Crystal record: TlFe5O8 (C2/m)

The starting structure is that of RuCo5O8 (C2/m), with Co replaced by Fe, and Ru replaced by Tl.

Method
VASP relaxed the atoms and the lattice in PBE+U, with PBE PAW potentials (O, Fe_pv, Tl_d), a 520 eV cutoff, Gaussian smearing of 0.05 eV, U = 5.3 eV on Fe d and 5×5×4 k-points along the computed cell's own vectors. r2SCAN was run once at that geometry, with no U, from the same starting spins. The spins are collinear and spin–orbit coupling is left out, so no moment has an orbital part. An atom's moment is the part within a sphere round it, so the atoms' moments needn't add up to the cell's. In a test, such moments on V to Ni lay typically 0.2 to 0.4 μB from measured ordered moments. In a test, a search of spin orders like the one below ended with antiparallel spins for three in four known antiferromagnets, and with parallel ones for seven in eight ferromagnets.

Computing times, on virtual CPUs of a shared Intel Xeon server
Method | k-points | Work | Runs | Total CPU time
PBE+U (VASP) | 5×5×4 | 1 cell of 14 atoms, relaxed | 10 | 13 h
r2SCAN (VASP) | 5×5×4 | 1 cell of 14 atoms, fixed geometry | 1 | 72 min
A total includes any relaxation, mostly from another method's geometry, and further runs for band edges, spin states, other properties or references, whose cells and meshes can differ.

The PBE+U formation energy is against the pure elements, each relaxed by the same method but with no U on Fe. It includes the fitted corrections of Wang et al. (2021) that the Materials Project uses: −0.687 eV for each O and −2.256 eV for each Fe. In a test on known compounds, such values lay typically 0.05 eV per atom from measured enthalpies, and over 0.18 in one case of ten. It doesn't show whether the crystal is stable against other compounds.

Structure
The crystal is monoclinic, C2/m (No. 12), with a = 10.694 Å, b = 6.093 Å, c = 6.249 Å, β = 123.5°. These and the sites are of the conventional cell, and the computed one has 14 atoms.

Element | Site | Position | Spin moment in PBE+U (μB) | Spin moment in r2SCAN (μB)
O | 4i | 0.2483, 0, 0.2171 | 0.15 | 0.05
O | 8j | 0.4805, 0.2412, 0.2089 | 0.14 | 0.05
O | 4i | 0.7372, 0, 0.2209 | 0.24 | 0.14
Fe | 4i | 0.1246, 0, 0.3792 | −3.67 | −3.78
Fe | 4e | 1/4, 1/4, 0 | 4.29 | 3.94
Fe | 2b | 0, 1/2, 0 | 4.29 | 3.90
Tl | 2d | 0, 1/2, 1/2 | 0.00 | 0.01

Results
Net spin moment of the 14-atom cell: PBE+U gives 7.00 μB, r2SCAN gives 4.85 μB
Formation energy: PBE+U gives −1.503 eV/atom
Volume: PBE+U gives 12.12 Å³ per atom

In PBE+U the state given has antiparallel spins that don't cancel, and a gap at the computed k-points. Its spins started with sizes of 5 μB on Fe. The crystal was first relaxed from a start with parallel spins, and two other patterns of signs were then tried at that geometry. The lower lay 65 meV per atom of Fe below the first state, so it was relaxed in its turn and is the one given. The first had parallel spins, with a net moment of 23.00 μB for this cell. An order that wasn't tried may lie lower. The relaxation kept the symmetry of the atoms and their starting spins. Any distortions of under 0.02 Å were then averaged out. r2SCAN reached another spin state than PBE+U did.